Crystal record: Hf3Zr2S9Te (Cm)

The starting structure is that of HfS2 (P-3m1), with 1/10 of the S replaced by Te and 2/5 of the Hf replaced by Zr in one ordered arrangement.

How was it computed?
Structure relaxed by HSE06+D3 in the program VASP. Also run on that structure: r2SCAN+rVV10 (our DFT code) and TM (VASP). Relaxed separately: r2SCAN+D3(BJ) (our DFT code).

Computing times, on virtual CPUs of a shared AMD EPYC server
Method | k-points | One run
HSE06+D3 (VASP) | 3×2×3 | not given
r2SCAN+D3(BJ) (our DFT code) | 8×5×8 | 2.2 min on 6 CPUs
r2SCAN+rVV10 (our DFT code) | 8×5×8 | 2.3 min on 2 CPUs
TM (VASP) | 8×5×8 | not given
One run is the wall time to compute the 15-atom cell from scratch, at fixed geometry with those k-points, plus any analysis of its bands, orbitals and charges, which differs between methods. Semilocal runs correct the energies, forces and stresses of HSE06+D3 (VASP) for a coarse k-mesh, and a single run's time leaves them out.

Spin-orbit coupling is left out of the properties listed below, though the crystal holds Te. The formation energy's elemental references include the S8 molecule. HSE06+D3 (VASP): In tests on layered crystals, this functional mostly had a layer's own lattice within 1%, but put the layers 2 to 3% too far apart. TM is Tao and Mo's meta-GGA, which comes from an expansion of the density matrix. TM typically makes a semiconductor's gap 1.0 eV too narrow. The HSE06+D3 k-mesh is coarse, which can put its gap about 0.1 eV off.

Where are the atoms?
The crystal is monoclinic (Cm). Its primitive cell in extended XYZ format, in Å:
15
Lattice="0 3.6659 0 0.0262 0 6.2089 15.8558 -1.8329 0.0718" pbc="T T T"
S 13.705 1.833 4.903
S 14.753 0 1.558
S 10.614 0 4.897
S 11.618 1.833 1.551
S 7.519 1.833 4.838
S 8.473 0 1.506
S 5.307 1.833 1.375
S 1.009 1.833 4.805
S 2.097 0 1.436
Zr 15.807 1.833 0.101
Zr 3.126 1.833 0.03
Te 4.298 0 4.347
Hf 12.67 0 0.136
Hf 9.546 1.833 0.1
Hf 6.437 0 0.035

What does the calculation predict?
Property | Method and value
Band gap (eV) | HSE06+D3 gives 0.75, r2SCAN+D3(BJ) gives 0.37, r2SCAN+rVV10 gives 0.35, TM gives 0.22
Formation energy (eV/atom) | r2SCAN+D3(BJ) gives −1.792
Volume per atom (Å³) | HSE06+D3 gives 24.06, r2SCAN+D3(BJ) gives 23.71

In HSE06+D3 the gap is indirect.